Relaxed structures: Ba2LaTaO6

In Ba2LaTaO6, every Ba atom was replaced by Ca or Sr. Each began in the structure of Ba2LaTaO6, and the atoms and the lattice relaxed within its symmetry.

Ba2LaTaO6 (R-3), relaxed in r2SCAN-L (VASP):
{"group": "R-3", "cell": {"a": 6.157, "c": 14.797}, "sites": [["Ba", "6c", 0, 0, 0.2525], ["La", "3a", 0, 0, 0], ["O", "18f", 0.0333, 0.4553, 0.2447], ["Ta", "3b", 0, 0, 0.5]]}

Ba2LaTaO6 (R-3), relaxed in B3LYP (our DFT code):
{"group": "R-3", "cell": {"a": 6.199, "c": 14.965}, "sites": [["Ba", "6c", 0, 0, 0.2526], ["La", "3a", 0, 0, 0], ["O", "18f", 0.0342, 0.4573, 0.2441], ["Ta", "3b", 0, 0, 0.5]]}

Ca2LaTaO6 (R-3), relaxed in r2SCAN-L (VASP):
{"group": "R-3", "cell": {"a": 5.928, "c": 14.272}, "sites": [["Ca", "6c", 0, 0, 0.2793], ["La", "3a", 0, 0, 0], ["O", "18f", 0.023, 0.2824, 0.5841], ["Ta", "3b", 0, 0, 0.5]]}

Ca2LaTaO6 (R-3), relaxed in B3LYP (our DFT code):
{"group": "R-3", "cell": {"a": 5.956, "c": 14.445}, "sites": [["Ca", "6c", 0, 0, 0.2803], ["La", "3a", 0, 0, 0], ["O", "18f", 0.0226, 0.2812, 0.5836], ["Ta", "3b", 0, 0, 0.5]]}

Sr2LaTaO6 (R-3), relaxed in r2SCAN-L (VASP):
{"group": "R-3", "cell": {"a": 6.07, "c": 14.368}, "sites": [["La", "3a", 0, 0, 0], ["O", "18f", 0.0413, 0.4291, 0.248], ["Sr", "6c", 0, 0, 0.2629], ["Ta", "3b", 0, 0, 0.5]]}

Sr2LaTaO6 (R-3), relaxed in B3LYP (our DFT code):
{"group": "R-3", "cell": {"a": 6.1, "c": 14.538}, "sites": [["La", "3a", 0, 0, 0], ["O", "18f", 0.0429, 0.4295, 0.2476], ["Sr", "6c", 0, 0, 0.2647], ["Ta", "3b", 0, 0, 0.5]]}

Sr2LaTaO6 (R-3), held on the lattice of Ba2LaTaO6, relaxed in r2SCAN-L (VASP):
{"group": "R-3", "cell": {"a": 6.156, "c": 14.799}, "sites": [["La", "3a", 0, 0, 0], ["O", "18f", 0.0433, 0.4339, 0.2477], ["Sr", "6c", 0, 0, 0.2669], ["Ta", "3b", 0, 0, 0.5]]}

Sr2LaTaO6 (R-3), held on the lattice of Ba2LaTaO6, relaxed in B3LYP (our DFT code):
{"group": "R-3", "cell": {"a": 6.199, "c": 14.965}, "sites": [["La", "3a", 0, 0, 0], ["O", "18f", 0.0456, 0.4345, 0.2475], ["Sr", "6c", 0, 0, 0.2694], ["Ta", "3b", 0, 0, 0.5]]}
